Relaxed structures: Zr2VRu3Si3

In Zr2VRu3Si3, every Ru atom was replaced by Co, Pd or Ir. Each began in the structure of Zr2VRu3Si3, and the atoms and the lattice relaxed within its symmetry.

Zr2VCo3Si3 (Amm2), held on the lattice of Zr2VRu3Si3, spin-polarized, relaxed in PBE (VASP):
{"group": "Amm2", "cell": {"a": 3.666, "b": 11.222, "c": 6.683}, "sites": [["Co", "2a", 0, 0, 0.7657], ["Co", "4d", 0, 0.1238, 0.1182], ["Si", "2b", 0.5, 0, 0.0262], ["Si", "4d", 0, 0.1507, 0.4909], ["V", "2b", 0.5, 0, 0.4131], ["Zr", "4e", 0.5, 0.205, 0.7884]]}
